Relaxed structures: W2Sn2S5Se3

In W2Sn2S5Se3, every Sn atom was replaced by Ti, Zr or Pb. Each began in the structure of W2Sn2S5Se3, and the atoms and the lattice relaxed within its symmetry.

W2Sn2S5Se3 (P3m1), unstable to distortion according to a learned potential, relaxed in rev-vdW-DF2 (VASP):
{"group": "P3m1", "cell": {"a": 3.52, "c": 24.161}, "sites": [["S", "1a", 0, 0, 0.3723], ["S", "1a", 0, 0, 0.8738], ["S", "1b", "1/3", "2/3", 0.2555], ["S", "1b", "1/3", "2/3", 0.746], ["S", "1c", "2/3", "1/3", 0.1347], ["Se", "1b", "1/3", "2/3", 0.0001], ["Se", "1b", "1/3", "2/3", 0.4916], ["Se", "1c", "2/3", "1/3", 0.6236], ["Sn", "1a", 0, 0, 0.0708], ["Sn", "1c", "2/3", "1/3", 0.8101], ["W", "1a", 0, 0, 0.5577], ["W", "1c", "2/3", "1/3", 0.3138]]}

W2Ti2S5Se3 (P3m1), unstable to distortion according to a learned potential, relaxed in rev-vdW-DF2 (VASP):
{"group": "P3m1", "cell": {"a": 3.328, "c": 24.132}, "sites": [["S", "1a", 0, 0, 0.371], ["S", "1a", 0, 0, 0.8747], ["S", "1b", "1/3", "2/3", 0.2459], ["S", "1b", "1/3", "2/3", 0.754], ["S", "1c", "2/3", "1/3", 0.127], ["Se", "1b", "1/3", "2/3", 0.4919], ["Se", "1b", "1/3", "2/3", 0.999], ["Se", "1c", "2/3", "1/3", 0.6326], ["Ti", "1a", 0, 0, 0.0684], ["Ti", "1c", "2/3", "1/3", 0.8149], ["W", "1a", 0, 0, 0.5622], ["W", "1c", "2/3", "1/3", 0.3084]]}

W2Zr2S5Se3 (P3m1), unstable to distortion according to a learned potential, relaxed in r2SCAN+rVV10 (VASP):
{"group": "P3m1", "cell": {"a": 3.508, "c": 24.256}, "sites": [["S", "1a", 0, 0, 0.3705], ["S", "1a", 0, 0, 0.874], ["S", "1b", "1/3", "2/3", 0.2547], ["S", "1b", "1/3", "2/3", 0.7483], ["S", "1c", "2/3", "1/3", 0.1327], ["Se", "1b", "1/3", "2/3", 0.0004], ["Se", "1b", "1/3", "2/3", 0.4929], ["Se", "1c", "2/3", "1/3", 0.6233], ["W", "1a", 0, 0, 0.5581], ["W", "1c", "2/3", "1/3", 0.3125], ["Zr", "1a", 0, 0, 0.071], ["Zr", "1c", "2/3", "1/3", 0.8116]]}

W2Zr2S5Se3 (P3m1), unstable to distortion according to a learned potential, relaxed in rev-vdW-DF2 (VASP):
{"group": "P3m1", "cell": {"a": 3.482, "c": 24.117}, "sites": [["S", "1a", 0, 0, 0.3718], ["S", "1a", 0, 0, 0.8751], ["S", "1b", "1/3", "2/3", 0.2532], ["S", "1b", "1/3", "2/3", 0.7468], ["S", "1c", "2/3", "1/3", 0.1338], ["Se", "1b", "1/3", "2/3", 0.4916], ["Se", "1b", "1/3", "2/3", 0.9983], ["Se", "1c", "2/3", "1/3", 0.6257], ["W", "1a", 0, 0, 0.5587], ["W", "1c", "2/3", "1/3", 0.3124], ["Zr", "1a", 0, 0, 0.0709], ["Zr", "1c", "2/3", "1/3", 0.8115]]}

W2Pb2S5Se3 (P3m1), unstable to distortion according to a learned potential, relaxed in rev-vdW-DF2 (VASP):
{"group": "P3m1", "cell": {"a": 3.56, "c": 23.903}, "sites": [["Pb", "1a", 0, 0, 0.0671], ["Pb", "1c", "2/3", "1/3", 0.8108], ["S", "1a", 0, 0, 0.3737], ["S", "1a", 0, 0, 0.8821], ["S", "1b", "1/3", "2/3", 0.2573], ["S", "1b", "1/3", "2/3", 0.7405], ["S", "1c", "2/3", "1/3", 0.1368], ["Se", "1b", "1/3", "2/3", 0.4945], ["Se", "1b", "1/3", "2/3", 0.9845], ["Se", "1c", "2/3", "1/3", 0.6266], ["W", "1a", 0, 0, 0.5607], ["W", "1c", "2/3", "1/3", 0.3154]]}

W2Pb2S5Se3 (P3m1), held on the lattice of W2Sn2S5Se3, relaxed in r2SCAN+rVV10 (VASP) (doubtful: a control may not isolate what it is meant to, or may not be quite as described):
{"group": "P3m1", "cell": {"a": 3.517, "c": 24.369}, "sites": [["Pb", "1a", 0, 0, 0.0699], ["Pb", "1c", "2/3", "1/3", 0.8107], ["S", "1a", 0, 0, 0.3732], ["S", "1a", 0, 0, 0.8911], ["S", "1b", "1/3", "2/3", 0.2582], ["S", "1b", "1/3", "2/3", 0.742], ["S", "1c", "2/3", "1/3", 0.1377], ["Se", "1b", "1/3", "2/3", 0.4964], ["Se", "1b", "1/3", "2/3", 0.9679], ["Se", "1c", "2/3", "1/3", 0.626], ["W", "1a", 0, 0, 0.5613], ["W", "1c", "2/3", "1/3", 0.3155]]}

W2Pb2S5Se3 (P3m1), held on the lattice of W2Sn2S5Se3, relaxed in rev-vdW-DF2 (VASP) (doubtful: a control may not isolate what it is meant to, or may not be quite as described):
{"group": "P3m1", "cell": {"a": 3.52, "c": 24.16}, "sites": [["Pb", "1a", 0, 0, 0.0744], ["Pb", "1c", "2/3", "1/3", 0.8062], ["S", "1a", 0, 0, 0.3754], ["S", "1a", 0, 0, 0.8915], ["S", "1b", "1/3", "2/3", 0.2587], ["S", "1b", "1/3", "2/3", 0.7354], ["S", "1c", "2/3", "1/3", 0.1438], ["Se", "1b", "1/3", "2/3", 0.494], ["Se", "1b", "1/3", "2/3", 0.9672], ["Se", "1c", "2/3", "1/3", 0.6263], ["W", "1a", 0, 0, 0.5602], ["W", "1c", "2/3", "1/3", 0.3168]]}
